Relaxed structures: SiGe

In SiGe, one Si atom in 15 (site 3 of 5) was replaced by B, P or In. All runs used one cell of 30 atoms, in which the atoms and the lattice relaxed.

B substituting for Si (site 3 of 5) in SiGe (Cm), 1 in 15, relaxed in PBE (GPAW):
30
Lattice="-6.5249 -5.8639 -0.0188 6.5249 -5.8639 0.0188 -4.7211 0 8.3705" pbc="T T T"
Ge 0.035 -7.819 0.02
Ge -6.49 -5.864 0.001
Ge 0.304 -3.909 0.036
Si -4.114 -5.921 0.432
B 2.416 -3.909 0.434
Si 2.411 -7.761 0.451
Si -3.652 -8.04 1.492
Si 2.872 -5.642 1.51
Si -3.554 -3.909 1.61
Ge -1.297 -7.828 2.104
Ge 5.227 -5.855 2.123
Ge -1.172 -3.909 2.053
Ge -0.552 -9.773 3.42
Ge -0.59 -5.858 3.441
Ge -0.59 -1.961 3.441
Si -4.705 -7.838 3.622
Si 1.82 -5.844 3.641
Si -4.671 -3.909 3.696
Ge -4.076 -5.898 4.935
Ge -4.076 -1.921 4.935
Ge -4.153 -9.773 4.963
Si -1.782 -9.773 5.514
Si -1.744 -5.829 5.579
Si -1.744 -1.99 5.579
Si -1.192 -7.829 6.738
Si -7.717 -5.853 6.72
Si -1.343 -3.909 6.963
Ge -5.435 -9.773 7.095
Ge -5.314 -5.824 7.086
Ge -5.314 -1.995 7.086

P substituting for Si (site 3 of 5) in SiGe (Cm), 1 in 15, relaxed in PBE (GPAW):
30
Lattice="-6.559 -5.9602 -0.0108 6.559 -5.9602 0.0108 -4.7563 0 8.4132" pbc="T T T"
Ge 0.034 -7.945 0.011
Ge -6.525 -5.962 0
Si 2.42 -7.948 0.429
Si -4.139 -5.96 0.418
P 2.417 -3.973 0.434
Si -3.611 -7.946 1.621
Si 2.948 -5.961 1.632
Si -3.596 -3.973 1.631
Ge -1.236 -7.959 2.134
Ge 5.323 -5.948 2.144
Ge -1.223 -3.973 2.149
Ge -0.572 -9.934 3.45
Ge -0.594 -5.962 3.456
Ge -0.594 -1.985 3.456
Si -4.744 -7.964 3.7
Si 1.815 -5.943 3.711
Si -4.72 -3.973 3.708
Ge -4.118 -5.97 4.945
Ge -4.118 -1.977 4.945
Ge -4.142 -9.934 4.98
Si -1.775 -9.934 5.556
Si -1.778 -5.97 5.578
Si -1.778 -1.977 5.578
Si -1.215 -7.96 6.765
Si -7.774 -5.947 6.754
Si -1.235 -3.973 6.773
Ge -5.391 -9.934 7.137
Ge -5.365 -5.98 7.092
Ge -5.365 -1.967 7.092
Ge -4.748 -3.973 8.4

In substituting for Si (site 3 of 5) in SiGe (Cm), 1 in 15, relaxed in PBE (GPAW):
30
Lattice="-6.6309 -5.9792 -0.0123 6.6309 -5.9792 0.0123 -4.8067 0 8.5175" pbc="T T T"
Ge -0.09 -3.986 0.011
Si 2.433 -7.996 0.442
Si -4.198 -5.955 0.43
In 2.464 -3.986 0.449
Si -3.604 -7.835 1.747
Si -3.681 -3.986 1.67
Si 3.027 -6.116 1.759
Ge -1.224 -7.949 2.152
Ge -1.293 -3.986 2.169
Ge -1.224 -0.024 2.152
Ge -0.598 -9.965 3.473
Ge -0.54 -5.977 3.466
Ge -0.54 -1.995 3.466
Si -4.758 -7.949 3.805
Si 1.873 -6.003 3.818
Si -4.816 -3.986 3.763
Ge -4.115 -9.965 5.03
Ge -4.194 -5.95 5.078
Ge -4.194 -2.022 5.078
Si -1.762 -9.965 5.617
Si -1.792 -5.976 5.56
Si -1.792 -1.996 5.56
Si -1.157 -3.986 6.693
Si -1.263 -7.947 6.831
Si -7.893 -6.004 6.819
Ge -5.412 -9.965 7.154
Ge -5.496 -5.975 7.212
Ge -5.496 -1.997 7.212
Ge -4.782 -7.972 8.51
Ge -11.413 -5.979 8.498
